Relaxed structures: PbSiAsSb

Sheets with different numbers of (0001) layers were taken from layered PbSiAsSb, stacked as in the bulk. Indices refer to the conventional cell of the ordered crystal (R3m). Each sheet stands free in vacuum, and its atoms and in-plane lattice relaxed.

A sheet of PbSiAsSb (R3m), 1 layer, relaxed in rev-vdW-DF2 (Quantum ESPRESSO):
4
Lattice="4.1223 0 0 -2.0611 3.57 0 0 0 17.9615" pbc="T T F"
Pb 0 2.38 6.508
As 2.061 1.19 7.931
Si 2.061 1.19 10.283
Sb 0 0 11.456

A sheet of PbSiAsSb (R3m), 2 layers, relaxed in rev-vdW-DF2 (Quantum ESPRESSO):
8
Lattice="4.1238 0 0 -2.0619 3.5713 0 0 0 27.0436" pbc="T T F"
Pb 0 2.381 6.466
As 2.062 1.19 7.89
Si 2.062 1.19 10.241
Sb 0 0 11.416
Pb 0 0 15.628
As 0 2.381 17.056
Si 0 2.381 19.407
Sb 2.062 1.19 20.58
